Relaxed structures: HfSSe

One point defect at a time was put into a sheet of strained HfSSe: S vacancy; Hf vacancy; S-on-Se antisite. The perfect cell has 36 atoms. Its lattice was held, and the atoms relaxed.

A sheet of HfSSe, under +2.4% of biaxial strain in its plane, relaxed in PBEsol (VASP):
36
Lattice="0 13.0025 0 -11.2605 -6.5013 0 0 0 16.0351" pbc="T T F"
S -9.384 -3.251 6.563
S -5.63 -3.251 6.563
S -7.507 0 6.563
S -3.754 0 6.563
S 0 0 6.563
S -9.384 3.251 6.563
S -5.63 3.251 6.563
S -1.877 3.251 6.563
S -7.507 6.501 6.563
S -3.754 6.501 6.563
S 0 6.501 6.563
S -1.877 9.752 6.563
Hf -7.507 -4.334 7.899
Hf -9.384 -1.084 7.899
Hf -5.63 -1.084 7.899
Hf -1.877 -1.084 7.899
Hf -7.507 2.167 7.899
Hf -3.754 2.167 7.899
Hf 0 2.167 7.899
Hf -9.384 5.418 7.899
Hf -5.63 5.418 7.899
Hf -1.877 5.418 7.899
Hf -3.754 8.668 7.899
Hf 0 8.668 7.899
Se -9.384 -5.418 9.476
Se -7.507 -2.167 9.476
Se -3.754 -2.167 9.476
Se -9.384 1.084 9.476
Se -5.63 1.084 9.476
Se -1.877 1.084 9.476
Se -7.507 4.334 9.476
Se -3.754 4.334 9.476
Se 0 4.334 9.476
Se -5.63 7.585 9.476
Se -1.877 7.585 9.476
Se 0 10.835 9.476

A neutral S vacancy in a sheet of HfSSe, under +2.4% of biaxial strain in its plane, 36-atom cell, spin-polarized, relaxed in PBEsol (VASP):
35
Lattice="0 13.0025 0 -11.2605 -6.5013 0 0 0 16.0351" pbc="T T F"
S -5.685 -3.282 6.526
S -7.507 0 6.451
S -5.575 3.219 6.526
S -3.754 6.501 6.451
S 0 6.565 6.526
S -9.443 -3.199 6.573
S -3.769 -0.077 6.573
S -9.309 3.276 6.573
S -1.817 3.302 6.573
S -7.492 6.424 6.573
S -1.951 9.778 6.573
Hf -7.549 -4.359 7.867
Hf -5.745 -1.119 7.877
Hf -9.357 -0.967 7.877
Hf -7.419 2.086 7.877
Hf -3.711 2.143 7.867
Hf -5.516 5.383 7.877
Hf -1.903 5.534 7.877
Hf -3.841 8.587 7.877
Hf 0 8.717 7.867
Hf -2.226 -1.285 8.096
Hf 0 2.57 8.096
Hf -9.035 5.216 8.096
Se -9.484 -5.476 9.332
Se -1.777 1.026 9.332
Se 0 10.951 9.332
Se -7.538 -2.182 9.471
Se -9.381 1.118 9.471
Se -5.602 1.064 9.471
Se -3.722 4.319 9.471
Se -5.659 7.565 9.471
Se -1.88 7.619 9.471
Se -3.935 -2.272 9.604
Se -7.325 4.229 9.604
Se 0 4.544 9.604

A neutral Hf vacancy in a sheet of HfSSe, under +2.4% of biaxial strain in its plane, 36-atom cell, spin-polarized, relaxed in PBEsol (VASP):
35
Lattice="0 13.0025 0 -11.2605 -6.5013 0 0 0 16.0351" pbc="T T F"
S -3.779 -0.015 6.514
S -7.481 6.486 6.514
S 0 6.531 6.514
S -7.492 0.034 6.551
S -9.362 3.221 6.551
S -5.667 3.247 6.551
S -3.769 6.535 6.551
S -5.593 9.748 6.551
S -1.899 9.722 6.551
S -9.381 -3.249 6.684
S -1.88 3.252 6.684
S 0 12.999 6.684
Hf -7.545 -4.313 7.831
Hf -9.385 -1.127 7.831
Hf -5.64 -1.089 7.85
Hf -1.84 -1.061 7.831
Hf -3.716 2.188 7.831
Hf -9.421 5.44 7.831
Hf -5.621 5.412 7.85
Hf -1.876 5.375 7.831
Hf 0 8.68 7.85
Hf -7.507 2.167 7.904
Hf -3.754 8.668 7.904
Se -7.479 -2.151 9.466
Se -3.787 -2.16 9.5
Se -9.407 1.109 9.5
Se -5.641 1.051 9.5
Se -7.473 4.341 9.5
Se -3.781 4.35 9.466
Se -5.62 7.552 9.5
Se -1.854 7.61 9.5
Se 0 10.803 9.466
Se -2.246 0.87 9.572
Se 0 4.761 9.572
Se -9.014 7.372 9.572

A neutral S-on-Se antisite in a sheet of HfSSe, under +2.4% of biaxial strain in its plane, 36-atom cell, relaxed in PBEsol (VASP):
36
Lattice="0 13.0025 0 -11.2605 -6.5013 0 0 0 16.0351" pbc="T T F"
S -5.637 -3.254 6.569
S -9.384 -3.235 6.55
S -7.507 0.003 6.574
S -3.756 -0.001 6.574
S -0.014 -0.008 6.55
S -5.628 3.249 6.574
S -1.87 3.247 6.569
S -9.384 3.258 6.569
S -7.493 6.493 6.55
S -3.751 6.5 6.574
S 0 6.504 6.574
S -1.879 9.75 6.574
Hf -11.24 -4.346 7.902
Hf -7.528 -4.346 7.902
Hf -9.384 -1.085 7.906
Hf -5.632 -1.087 7.908
Hf -1.875 -1.083 7.906
Hf -11.258 2.17 7.908
Hf -7.51 2.17 7.908
Hf -3.749 2.168 7.908
Hf -9.384 5.442 7.902
Hf -5.632 5.419 7.906
Hf -1.875 5.414 7.908
Hf -3.758 8.669 7.908
S -9.384 -5.418 9.277
Se -11.254 -2.181 9.481
Se -7.513 -2.181 9.481
Se -3.755 -2.168 9.484
Se -9.384 1.085 9.484
Se -5.63 1.084 9.483
Se -1.861 1.085 9.481
Se -11.251 4.347 9.481
Se -7.516 4.347 9.481
Se -3.752 4.333 9.484
Se -5.646 7.587 9.481
Se -1.877 7.585 9.483
